Relaxed structures: C5H8F4N2O

Biaxial strain was applied to C5H8F4N2O in the (001) plane. Positive strain is tensile. The atoms and the rest of the lattice relaxed, so that the only stress is the imposed one.

C5H8F4N2O (C2/c), -0.75% biaxial strain in the (001) plane, relaxed in r2SCAN+D3(BJ):
{"group": "C2/c", "cell": {"a": 10.046, "b": 10.445, "c": 6.834, "beta": 106.11}, "sites": [["C", "4e", 0, 0.1899, 0.75], ["C", "8f", 0.0107, 0.2693, 0.5682], ["C", "8f", 0.1065, 0.0804, 0.8132], ["F", "8f", 0.1209, 0.4278, 0.4493], ["F", "8f", 0.2436, 0.3048, 0.6944], ["H", "8f", 0.0349, 0.2088, 0.4523], ["H", "8f", 0.0853, 0.3215, 0.9986], ["H", "8f", 0.1578, 0.0749, 0.9761], ["H", "8f", 0.1828, 0.0746, 0.727], ["N", "8f", 0.1141, 0.3707, 0.6332], ["O", "4e", 0, 0.0164, 0.25]]}

C5H8F4N2O (C2/c), -0.75% biaxial strain in the (001) plane, relaxed in rVV10:
{"group": "C2/c", "cell": {"a": 10.119, "b": 10.397, "c": 6.801, "beta": 106.11}, "sites": [["C", "4e", 0, 0.1891, 0.75], ["C", "8f", 0.0115, 0.2692, 0.566], ["C", "8f", 0.107, 0.079, 0.8146], ["F", "8f", 0.1227, 0.4298, 0.4422], ["F", "8f", 0.2467, 0.3042, 0.6979], ["H", "8f", 0.0357, 0.2075, 0.4493], ["H", "8f", 0.0843, 0.3221, 0.0027], ["H", "8f", 0.1581, 0.0733, 0.9792], ["H", "8f", 0.1831, 0.0733, 0.7272], ["N", "8f", 0.1145, 0.3723, 0.6321], ["O", "4e", 0, 0.0199, 0.25]]}

C5H8F4N2O (C2/c), -0.75% biaxial strain in the (001) plane, relaxed in r2SCAN+rVV10:
{"group": "C2/c", "cell": {"a": 9.921, "b": 10.39, "c": 6.782, "beta": 106.37}, "sites": [["C", "4e", 0, 0.1902, 0.75], ["C", "8f", 0.0092, 0.2701, 0.5661], ["C", "8f", 0.1082, 0.0803, 0.8127], ["F", "8f", 0.12, 0.4289, 0.4446], ["F", "8f", 0.2454, 0.3058, 0.6927], ["H", "8f", 0.0328, 0.2092, 0.4486], ["H", "8f", 0.0886, 0.3225, 0.0007], ["H", "8f", 0.1613, 0.0748, 0.977], ["H", "8f", 0.1847, 0.0744, 0.7246], ["N", "8f", 0.1139, 0.3721, 0.6308], ["O", "4e", 0, 0.0172, 0.25]]}

C5H8F4N2O (C2/c), +0.75% biaxial strain in the (001) plane, relaxed in r2SCAN+D3(BJ):
{"group": "C2/c", "cell": {"a": 10.2, "b": 10.603, "c": 6.743, "beta": 106.34}, "sites": [["C", "4e", 0, 0.1896, 0.25], ["C", "8f", 0.0118, 0.2682, 0.0667], ["C", "8f", 0.1049, 0.0816, 0.3156], ["F", "8f", 0.1208, 0.4262, 0.9509], ["F", "8f", 0.2416, 0.3027, 0.1964], ["H", "8f", 0.0365, 0.2089, 0.9498], ["H", "8f", 0.0826, 0.3198, 0.5024], ["H", "8f", 0.1552, 0.0761, 0.4811], ["H", "8f", 0.1805, 0.076, 0.2291], ["N", "8f", 0.1139, 0.3679, 0.1355], ["O", "4e", 0, 0.0137, 0.75]]}

C5H8F4N2O (C2/c), +0.75% biaxial strain in the (001) plane, relaxed in rVV10:
{"group": "C2/c", "cell": {"a": 10.274, "b": 10.554, "c": 6.705, "beta": 106.41}, "sites": [["C", "4e", 0, 0.1887, 0.25], ["C", "8f", 0.0127, 0.268, 0.0644], ["C", "8f", 0.1054, 0.0801, 0.3173], ["F", "8f", 0.1225, 0.4287, 0.9445], ["F", "8f", 0.2448, 0.3019, 0.2], ["H", "8f", 0.0374, 0.2076, 0.9467], ["H", "8f", 0.0815, 0.3204, 0.5068], ["H", "8f", 0.1555, 0.0743, 0.4848], ["H", "8f", 0.181, 0.0745, 0.23], ["N", "8f", 0.1145, 0.3693, 0.135], ["O", "4e", 0, 0.0173, 0.75]]}

C5H8F4N2O (C2/c), +0.75% biaxial strain in the (001) plane, relaxed in r2SCAN+rVV10:
{"group": "C2/c", "cell": {"a": 10.072, "b": 10.548, "c": 6.688, "beta": 106.46}, "sites": [["C", "4e", 0, 0.1901, 0.75], ["C", "8f", 0.0104, 0.2692, 0.5645], ["C", "8f", 0.1066, 0.0816, 0.8146], ["F", "8f", 0.1202, 0.4277, 0.4462], ["F", "8f", 0.2433, 0.3039, 0.6944], ["H", "8f", 0.0348, 0.2095, 0.4459], ["H", "8f", 0.0856, 0.3211, 0.0044], ["H", "8f", 0.1586, 0.0761, 0.9815], ["H", "8f", 0.1822, 0.0759, 0.7258], ["N", "8f", 0.1138, 0.3695, 0.633], ["O", "4e", 0, 0.0143, 0.25]]}

C5H8F4N2O (C2/c), +1.5% biaxial strain in the (001) plane, relaxed in r2SCAN+D3(BJ):
{"group": "C2/c", "cell": {"a": 10.276, "b": 10.682, "c": 6.7, "beta": 106.38}, "sites": [["C", "4e", 0, 0.1895, 0.75], ["C", "8f", 0.0123, 0.2677, 0.566], ["C", "8f", 0.1042, 0.0823, 0.8164], ["F", "8f", 0.1207, 0.4253, 0.4513], ["F", "8f", 0.2404, 0.3017, 0.6972], ["H", "8f", 0.0371, 0.2089, 0.4485], ["H", "8f", 0.0813, 0.319, 0.004], ["H", "8f", 0.1539, 0.0768, 0.983], ["H", "8f", 0.1792, 0.0767, 0.7296], ["N", "8f", 0.1137, 0.3665, 0.6363], ["O", "4e", 0, 0.0124, 0.25]]}

C5H8F4N2O (C2/c), +1.5% biaxial strain in the (001) plane, relaxed in rVV10:
{"group": "C2/c", "cell": {"a": 10.351, "b": 10.633, "c": 6.658, "beta": 106.52}, "sites": [["C", "4e", 0, 0.1887, 0.75], ["C", "8f", 0.0132, 0.2676, 0.5636], ["C", "8f", 0.1047, 0.0808, 0.8184], ["F", "8f", 0.1225, 0.4279, 0.4453], ["F", "8f", 0.2437, 0.3009, 0.7011], ["H", "8f", 0.038, 0.2078, 0.4452], ["H", "8f", 0.0802, 0.3198, 0.0088], ["H", "8f", 0.1543, 0.0751, 0.9872], ["H", "8f", 0.1797, 0.0753, 0.7308], ["N", "8f", 0.1144, 0.368, 0.6361], ["O", "4e", 0, 0.0158, 0.25]]}

C5H8F4N2O (C2/c), +1.5% biaxial strain in the (001) plane, relaxed in r2SCAN+rVV10:
{"group": "C2/c", "cell": {"a": 10.148, "b": 10.626, "c": 6.644, "beta": 106.48}, "sites": [["C", "4e", 0, 0.19, 0.25], ["C", "8f", 0.0111, 0.2686, 0.0637], ["C", "8f", 0.1057, 0.0822, 0.3156], ["F", "8f", 0.1204, 0.4268, 0.947], ["F", "8f", 0.2422, 0.3029, 0.1955], ["H", "8f", 0.0358, 0.2095, 0.9447], ["H", "8f", 0.0841, 0.3202, 0.5062], ["H", "8f", 0.1571, 0.0766, 0.4837], ["H", "8f", 0.181, 0.0766, 0.2266], ["N", "8f", 0.1137, 0.3681, 0.1341], ["O", "4e", 0, 0.013, 0.75]]}

C5H8F4N2O (C2/c), +1.5% biaxial strain in the (001) plane, other dimensions held, relaxed in r2SCAN+D3(BJ):
{"group": "C2/c", "cell": {"a": 10.276, "b": 10.682, "c": 6.787, "beta": 106.44}, "sites": [["C", "4e", 0, 0.1895, 0.75], ["C", "8f", 0.0126, 0.2676, 0.5684], ["C", "8f", 0.1041, 0.0823, 0.8165], ["F", "8f", 0.121, 0.4248, 0.4545], ["F", "8f", 0.2409, 0.3013, 0.6973], ["H", "8f", 0.0372, 0.2087, 0.4523], ["H", "8f", 0.0809, 0.3191, 0.0009], ["H", "8f", 0.1532, 0.0768, 0.9813], ["H", "8f", 0.1798, 0.0766, 0.7319], ["N", "8f", 0.1143, 0.3663, 0.6375], ["O", "4e", 0, 0.0124, 0.25]]}

C5H8F4N2O (C2/c), +1.5% biaxial strain in the (001) plane, other dimensions held, relaxed in rVV10:
{"group": "C2/c", "cell": {"a": 10.351, "b": 10.633, "c": 6.756, "beta": 106.48}, "sites": [["C", "4e", 0, 0.1884, 0.25], ["C", "8f", 0.0135, 0.2673, 0.0663], ["C", "8f", 0.1046, 0.0805, 0.3181], ["F", "8f", 0.1226, 0.4274, 0.9488], ["F", "8f", 0.2441, 0.3006, 0.201], ["H", "8f", 0.0383, 0.2074, 0.9496], ["H", "8f", 0.0798, 0.3195, 0.505], ["H", "8f", 0.1535, 0.0748, 0.4848], ["H", "8f", 0.1802, 0.0749, 0.2327], ["N", "8f", 0.1148, 0.3677, 0.1374], ["O", "4e", 0, 0.0161, 0.75]]}

C5H8F4N2O (C2/c), +1.5% biaxial strain in the (001) plane, other dimensions held, relaxed in r2SCAN+rVV10:
{"group": "C2/c", "cell": {"a": 10.148, "b": 10.626, "c": 6.734, "beta": 106.66}, "sites": [["C", "4e", 0, 0.1898, 0.25], ["C", "8f", 0.0111, 0.2684, 0.0661], ["C", "8f", 0.1058, 0.082, 0.3156], ["F", "8f", 0.1201, 0.4263, 0.9502], ["F", "8f", 0.2426, 0.3025, 0.1957], ["H", "8f", 0.0354, 0.2092, 0.9486], ["H", "8f", 0.0841, 0.3201, 0.5031], ["H", "8f", 0.157, 0.0765, 0.4818], ["H", "8f", 0.1814, 0.0763, 0.2286], ["N", "8f", 0.1141, 0.3678, 0.1353], ["O", "4e", 0, 0.0132, 0.75]]}
